Relaxed structures: PrSn3

The outermost plane of Sn on both faces of a (111) film of PrSn3 was replaced by In, Tl or Pb. The film has 12 atoms in its cell. They relaxed, at the in-plane lattice that an earlier step gave it.

A (111) film of PrSn3, about 8 Å thick, spin-polarized, relaxed in PBEsol:
12
Lattice="6.5751 0 0 -3.2876 5.6942 0 0 0 18.3697" pbc="T T F"
Sn 0 1.875 6.42
Sn -1.663 4.757 6.42
Sn 1.663 4.757 6.42
Pr 3.288 1.898 6.637
Sn 1.644 0.949 9.185
Sn 4.931 0.949 9.185
Pr 0 3.796 9.185
Sn 3.288 3.796 9.185
Pr 0 0 11.733
Sn 3.288 0.023 11.95
Sn 1.663 2.836 11.95
Sn 4.912 2.836 11.95

A (111) film of PrSn3, about 8 Å thick, with In for the outermost Sn, spin-polarized, relaxed in PBEsol:
12
Lattice="6.5751 0 0 -3.2876 5.6942 0 0 0 18.5305" pbc="T T F"
In 0 1.82 6.519
In -1.711 4.784 6.519
In 1.711 4.784 6.519
Pr 3.288 1.898 6.717
Sn 1.644 0.949 9.265
Sn 4.931 0.949 9.265
Pr 0 3.796 9.265
Sn 3.288 3.796 9.265
Pr 0 0 11.814
In 3.288 0.078 12.011
In 1.711 2.808 12.011
In 4.864 2.808 12.011

A (111) film of PrSn3, about 8 Å thick, with Pb for the outermost Sn, spin-polarized, relaxed in PBEsol:
12
Lattice="6.5751 0 0 -3.2876 5.6942 0 0 0 18.5305" pbc="T T F"
Pb 0 1.889 6.384
Pb -1.652 4.75 6.384
Pb 1.652 4.75 6.384
Pr 3.288 1.898 6.725
Sn 1.644 0.949 9.265
Sn 4.931 0.949 9.265
Pr 0 3.796 9.265
Sn 3.288 3.796 9.265
Pr 0 0 11.806
Pb 3.288 0.009 12.147
Pb 1.652 2.842 12.147
Pb 4.923 2.842 12.147
